Relaxed structures: GdH2O2Cl

In GdH2O2Cl, one Gd atom in 4 was replaced by Zr, La or Hf. All runs used one cell of 24 atoms, in which the atoms and the lattice relaxed.

GdH2O2Cl (P21/m), spin-polarized, relaxed in r2SCAN (VASP):
{"group": "P2_1/m", "cell": {"a": 6.16, "b": 3.74, "c": 6.698, "beta": 110.65}, "sites": [["Cl", "2e", 0.2575, 0.25, 0.0623], ["Gd", "2e", 0.1993, 0.75, 0.3748], ["H", "2e", 0.1791, 0.75, 0.8065], ["H", "2e", 0.3828, 0.25, 0.7247], ["O", "2e", 0.0642, 0.75, 0.6635], ["O", "2e", 0.3983, 0.25, 0.5856]]}

Zr substituting for Gd in GdH2O2Cl (P21/m), 1 in 4, spin-polarized, relaxed in PBEsol (our DFT code):
24
Lattice="-6.1694 3.612 -0.2974 -6.1694 -3.612 -0.2974 4.051 0 6.4284" pbc="T T T"
Cl -4.678 -2.589 0.189
Cl -4.678 0.783 0.189
H -7.375 -2.395 0.821
H -7.375 0.589 0.821
H -9.04 -0.903 1.196
H -3.006 -0.903 1.431
O -7.111 0.702 1.762
Gd -5.704 2.709 2.02
O -0.941 1.104 2.06
Zr -5.611 -0.903 2.274
O -3.385 -0.903 2.34
O -3.343 2.709 2.356
O -5.023 -2.688 3.452
O -5.023 0.882 3.452
Gd -2.631 -2.73 3.725
Gd -2.631 0.924 3.725
O -7.156 -0.903 3.825
O -1.141 -0.903 4.009
H -5.455 0.898 4.335
H 0.714 0.908 4.632
H -6.877 -0.903 4.766
H -0.852 -0.903 4.949
Cl -3.752 -0.903 5.626
Cl -3.547 2.709 5.753

Zr substituting for Gd in GdH2O2Cl (P21/m), 1 in 4, spin-polarized, relaxed in r2SCAN (VASP):
24
Lattice="-6.1857 3.6541 -0.2428 -6.1857 -3.6541 -0.2428 4.0036 0 6.4538" pbc="T T T"
Cl -4.705 -2.654 0.247
Cl -4.705 0.827 0.247
H -7.474 0.659 0.932
H -1.288 1.168 1.175
H -9.082 -0.914 1.323
H -3.03 -0.914 1.529
O -7.199 0.774 1.857
O -1.013 1.053 2.099
Gd -5.749 2.741 2.098
Zr -5.666 -0.914 2.339
O -3.404 -0.914 2.427
O -3.355 2.741 2.422
O -5.052 -2.786 3.513
O -5.052 0.959 3.513
Gd -2.663 -2.757 3.788
Gd -2.663 0.93 3.788
O -7.231 -0.914 3.914
O -1.17 -0.914 4.073
H -5.447 0.929 4.399
H 0.738 0.898 4.642
H -6.924 -0.914 4.835
H -0.851 -0.914 4.991
Cl -3.812 -0.914 5.664
Cl -3.615 2.741 5.802

La substituting for Gd in GdH2O2Cl (P21/m), 1 in 4, spin-polarized, relaxed in PBEsol (our DFT code):
24
Lattice="-6.168 3.7632 -0.0451 -6.168 -3.7632 -0.0451 3.7954 0 6.2526" pbc="T T T"
Cl -4.706 -2.894 0.298
Cl -4.706 1.012 0.298
H -7.72 1.07 1.12
H -1.552 0.812 1.166
H -9.192 -0.941 1.601
H -2.925 -0.941 1.717
O -7.378 1.028 2.039
O -1.21 0.853 2.084
La -5.852 -0.941 2.206
Gd -5.805 2.822 2.343
O -3.426 2.822 2.539
O -3.418 -0.941 2.563
O -5.082 -2.862 3.636
O -5.082 0.98 3.636
Gd -2.719 -2.82 3.865
Gd -2.719 0.938 3.865
O -7.414 -0.941 4.065
O -1.193 -0.941 4.145
H -5.523 0.956 4.512
H 0.645 0.926 4.557
H -7.068 -0.941 4.984
H -0.844 -0.941 5.06
Cl -3.78 -0.941 5.833
Cl -3.819 2.822 5.816

La substituting for Gd in GdH2O2Cl (P21/m), 1 in 4, spin-polarized, relaxed in r2SCAN (VASP):
24
Lattice="-6.1875 3.8069 0.027 -6.1875 -3.8069 0.027 3.7341 0 6.2716" pbc="T T T"
Cl -4.73 -2.918 0.377
Cl -4.73 1.015 0.377
H -1.655 0.844 1.229
H -7.842 1.059 1.256
H -9.271 -0.952 1.766
H -2.993 -0.952 1.811
O -1.272 0.868 2.12
O -7.46 1.035 2.147
La -5.912 -0.952 2.293
Gd -5.873 2.855 2.412
O -3.472 2.855 2.627
O -3.466 -0.952 2.657
O -5.135 -2.902 3.708
O -5.135 0.999 3.708
Gd -2.754 -2.855 3.951
Gd -2.754 0.952 3.951
O -7.449 -0.952 4.2
O -1.214 -0.952 4.198
H 0.628 0.926 4.552
H -5.56 0.977 4.579
H -7.068 -0.952 5.092
H -0.827 -0.952 5.086
Cl -3.868 -0.952 5.905
Cl -3.88 2.855 5.905

Hf substituting for Gd in GdH2O2Cl (P21/m), 1 in 4, spin-polarized, relaxed in PBEsol (our DFT code):
24
Lattice="-6.1764 3.5944 -0.33 -6.1764 -3.5944 -0.33 4.0873 0 6.4685" pbc="T T T"
Cl -4.673 -2.562 0.168
Cl -4.673 0.765 0.168
H -7.343 -2.333 0.79
H -7.343 0.536 0.79
H -9.048 -0.899 1.152
H -3.017 -0.899 1.401
O -7.081 0.651 1.733
Gd -5.69 2.696 1.979
O -0.904 1.146 2.063
Hf -5.598 -0.899 2.283
O -3.392 -0.899 2.312
O -3.342 2.696 2.346
O -5.023 -2.639 3.442
O -5.023 0.841 3.442
Gd -2.622 -2.717 3.72
Gd -2.622 0.919 3.72
O -7.131 -0.899 3.809
O -1.125 -0.899 4
H -5.464 0.89 4.319
H 0.712 0.907 4.649
H -6.866 -0.899 4.754
H -0.843 -0.899 4.943
Cl -3.734 -0.899 5.632
Cl -3.52 2.696 5.76
